Crystal record: In3Al2As4Sb (Imm2)

The starting structure is that of InAs (F-43m), with 2/5 of the In replaced by Al and 1/5 of the As replaced by Sb in one ordered arrangement.

HSE06: hybrid DFT (our DFT code), gave the structure
r2SCAN: meta-GGA DFT (our DFT code), relaxed for itself
r2SCAN+SOC: meta-GGA DFT (our DFT code), at the HSE06 geometry

Computing times, on virtual CPUs of a shared AMD EPYC server
Method | k-points | One run
HSE06 (our DFT code) | 6×6×6 | 1.8 min on 8 CPUs
HSE06 (VASP) | 4×4×4 | not given
r2SCAN (our DFT code) | 6×6×6 | 83 s on 2 CPUs
r2SCAN+SOC (our DFT code) | 6×6×6 | 3.7 min on 2 CPUs
HISS (our DFT code) | 4×4×4 | 3 min on 2 CPUs
One run is the wall time to compute the 10-atom cell from scratch, at fixed geometry with those k-points, plus any analysis of its bands, orbitals and charges, which differs between methods. Semilocal runs correct the energies, forces and stresses of HSE06 (VASP) and HISS (our DFT code) for a coarse k-mesh, and a single run's time leaves them out.

The crystal is orthorhombic (Imm2). Its primitive cell in POSCAR format:
In3Al2As4Sb
1.0
0 -4.2694 0
-4.2522 0 0
2.1261 -2.1347 -15.0586
Al As In Sb
2 4 3 1
Direct
0.1542 0.3458 0.6916
0.9484 0.5516 0.1031
0.9922 0.0078 0.0156
0.1984 0.8016 0.6031
0.8018 0.1982 0.3964
0.405 0.595 0.1901
0.5438 0.9562 0.9123
0.7503 0.7497 0.4994
0.353 0.147 0.294
0.6028 0.3972 0.7943

At 0 K, PBEsol in our DFT code finds no imaginary vibration at the zone centre.

Method | Band gap (eV) | Formation energy (eV/atom) | Volume per atom (Å³) | Harmonic-mean electron mass (m_e)
HSE06 | 0.89 | −0.391 | 27.34 | n/a
r2SCAN | 0.63 | −0.408 | 27.34 | 0.059
r2SCAN+SOC | 0.54 | n/a | n/a | 0.057

In HSE06 the gap is direct; the valence edge is mainly Sb p and As p; the conduction edge is mainly As s and In s. LDA in the program VASP disagrees on the band gap, giving 0.05 eV. PBEsol in our DFT code disagrees on the band gap, giving 0.18 eV.